Relaxed structures: HfNb7Al2C6

The amount of B in HfNb7Al2C6 was varied, by putting it in place of one C atom (site 6 of 6) in cells of 64 and 16 atoms. In each cell the atoms and the lattice relaxed.

HfNb7Al2C6 (P3m1), relaxed in PBEsol:
{"group": "P3m1", "cell": {"a": 3.131, "c": 24.275}, "sites": [["Al", "1b", "1/3", "2/3", 0.2467], ["Al", "1c", "2/3", "1/3", 0.7504], ["C", "1a", 0, 0, 0.5029], ["C", "1a", 0, 0, 0.9984], ["C", "1b", "1/3", "2/3", 0.6097], ["C", "1b", "1/3", "2/3", 0.8911], ["C", "1c", "2/3", "1/3", 0.106], ["C", "1c", "2/3", "1/3", 0.3951], ["Hf", "1a", 0, 0, 0.343], ["Nb", "1a", 0, 0, 0.1541], ["Nb", "1a", 0, 0, 0.6584], ["Nb", "1a", 0, 0, 0.8429], ["Nb", "1b", "1/3", "2/3", 0.0532], ["Nb", "1b", "1/3", "2/3", 0.4477], ["Nb", "1c", "2/3", "1/3", 0.5563], ["Nb", "1c", "2/3", "1/3", 0.9439]]}

B substituting for C (site 6 of 6) in HfNb7Al2C6 (P3m1), 4.17% B, relaxed in r2SCAN:
{"group": "P3m1", "cell": {"a": 6.308, "c": 24.426}, "sites": [["Al", "1b", "1/3", "2/3", 0.7502], ["Al", "1c", "2/3", "1/3", 0.2471], ["Al", "3d", 0.1665, 0.3331, 0.2471], ["Al", "3d", 0.3327, 0.1663, 0.7501], ["B", "1a", 0, 0, 0.9984], ["C", "1a", 0, 0, 0.503], ["C", "1b", "1/3", "2/3", 0.1071], ["C", "1b", "1/3", "2/3", 0.3951], ["C", "1c", "2/3", "1/3", 0.6097], ["C", "1c", "2/3", "1/3", 0.8901], ["C", "3d", 0, 0.5, 0.503], ["C", "3d", 0, 0.5, 0.9984], ["C", "3d", 0.1667, 0.3334, 0.6096], ["C", "3d", 0.1667, 0.3334, 0.8907], ["C", "3d", 0.3334, 0.1667, 0.3951], ["C", "3d", 0.3335, 0.1667, 0.1064], ["Hf", "1a", 0, 0, 0.3431], ["Hf", "3d", 0.5, 0, 0.343], ["Nb", "1a", 0, 0, 0.1549], ["Nb", "1a", 0, 0, 0.6585], ["Nb", "1a", 0, 0, 0.842], ["Nb", "1b", "1/3", "2/3", 0.5563], ["Nb", "1b", "1/3", "2/3", 0.9433], ["Nb", "1c", "2/3", "1/3", 0.0539], ["Nb", "1c", "2/3", "1/3", 0.4475], ["Nb", "3d", 0.0007, 0.5004, 0.8416], ["Nb", "3d", 0.1667, 0.3334, 0.4476], ["Nb", "3d", 0.1679, 0.3358, 0.0535], ["Nb", "3d", 0.3334, 0.1667, 0.5563], ["Nb", "3d", 0.3356, 0.1678, 0.9437], ["Nb", "3d", 0.5, 0, 0.6586], ["Nb", "3d", 0.5003, 0.0007, 0.1553]]}

B substituting for C (site 6 of 6) in HfNb7Al2C6 (P3m1), 4.17% B, relaxed in PBEsol:
{"group": "P3m1", "cell": {"a": 6.265, "c": 24.293}, "sites": [["Al", "1b", "1/3", "2/3", 0.7502], ["Al", "1c", "2/3", "1/3", 0.2471], ["Al", "3d", 0.1665, 0.3331, 0.247], ["Al", "3d", 0.3328, 0.1664, 0.7501], ["B", "1a", 0, 0, 0.9983], ["C", "1a", 0, 0, 0.503], ["C", "1b", "1/3", "2/3", 0.1069], ["C", "1b", "1/3", "2/3", 0.3953], ["C", "1c", "2/3", "1/3", 0.6097], ["C", "1c", "2/3", "1/3", 0.8901], ["C", "3d", 0, 0.5, 0.503], ["C", "3d", 0, 0.5, 0.9983], ["C", "3d", 0.1667, 0.3334, 0.8907], ["C", "3d", 0.1667, 0.3334, 0.6097], ["C", "3d", 0.3334, 0.1667, 0.3953], ["C", "3d", 0.3334, 0.1667, 0.1062], ["Hf", "1a", 0, 0, 0.3433], ["Hf", "3d", 0.5, 0, 0.3432], ["Nb", "1a", 0, 0, 0.1545], ["Nb", "1a", 0, 0, 0.6584], ["Nb", "1a", 0, 0, 0.8422], ["Nb", "1b", "1/3", "2/3", 0.5564], ["Nb", "1b", "1/3", "2/3", 0.9434], ["Nb", "1c", "2/3", "1/3", 0.0535], ["Nb", "1c", "2/3", "1/3", 0.4478], ["Nb", "3d", 0.0008, 0.5004, 0.8417], ["Nb", "3d", 0.1667, 0.3334, 0.4478], ["Nb", "3d", 0.1681, 0.3363, 0.0534], ["Nb", "3d", 0.3334, 0.1667, 0.5564], ["Nb", "3d", 0.3361, 0.168, 0.9435], ["Nb", "3d", 0.5, 0, 0.6585], ["Nb", "3d", 0.5004, 0.0008, 0.155]]}

B substituting for C (site 6 of 6) in HfNb7Al2C6 (P3m1), 16.7% B, relaxed in r2SCAN:
16
Lattice="3.1605 0 0 -1.5802 2.737 0 0 0 24.48" pbc="T T T"
Nb 0 1.825 1.332
C 1.58 0.912 2.652
Nb 0 0 3.854
Al 0 1.825 6.071
Hf 0 0 8.412
C 1.58 0.912 9.681
Nb 0 1.825 10.962
C 0 0 12.314
Nb 1.58 0.912 13.611
C 0 1.825 14.914
Nb 0 0 16.111
Al 1.58 0.912 18.341
Nb 0 0 20.546
C 0 1.825 21.759
Nb 1.58 0.912 23.079
B 0 0 24.442

B substituting for C (site 6 of 6) in HfNb7Al2C6 (P3m1), 16.7% B, relaxed in PBEsol:
16
Lattice="3.1397 0 0 -1.5698 2.719 0 0 0 24.3375" pbc="T T T"
Nb 0 1.813 1.327
C 1.57 0.906 2.631
Nb 0 0 3.824
Al 0 1.813 6.035
Hf 0 0 8.369
C 1.57 0.906 9.629
Nb 0 1.813 10.905
C 0 0 12.243
Nb 1.57 0.906 13.533
C 0 1.813 14.828
Nb 0 0 16.013
Al 1.57 0.906 18.234
Nb 0 0 20.43
C 0 1.813 21.634
Nb 1.57 0.906 22.936
B 0 0 24.298
